Relaxed structures: MgAgP

Biaxial strain was applied to MgAgP in the (001) plane. Positive strain is tensile. Indices refer to the conventional cell of the ordered crystal (Pnma). The atoms and the rest of the lattice relaxed, so that the only stress is the imposed one.

MgAgP (Pnma), -1.5% biaxial strain in the (001) plane, relaxed in PBE (VASP):
{"group": "Pnma", "cell": {"a": 6.744, "b": 3.935, "c": 7.901}, "sites": [["Ag", "4c", 0.1345, 0.25, 0.9378], ["Mg", "4c", 0.0426, 0.25, 0.3274], ["P", "4c", 0.2298, 0.25, 0.6281]]}

MgAgP (Pnma), +1.5% biaxial strain in the (001) plane, relaxed in PBE (VASP):
{"group": "Pnma", "cell": {"a": 6.95, "b": 4.055, "c": 7.666}, "sites": [["Ag", "4c", 0.1308, 0.25, 0.9396], ["Mg", "4c", 0.0361, 0.25, 0.326], ["P", "4c", 0.2298, 0.25, 0.6214]]}

MgAgP (Pnma), +3% biaxial strain in the (001) plane, relaxed in PBE (VASP):
{"group": "Pnma", "cell": {"a": 7.052, "b": 4.114, "c": 7.554}, "sites": [["Ag", "4c", 0.1287, 0.25, 0.9396], ["Mg", "4c", 0.0295, 0.25, 0.3253], ["P", "4c", 0.2297, 0.25, 0.6165]]}

MgAgP (Pnma), +3% biaxial strain in the (001) plane, other dimensions held, relaxed in PBE (VASP):
{"group": "Pnma", "cell": {"a": 7.052, "b": 4.114, "c": 7.781}, "sites": [["Ag", "4c", 0.1286, 0.25, 0.9379], ["Mg", "4c", 0.0329, 0.25, 0.3283], ["P", "4c", 0.2297, 0.25, 0.6197]]}
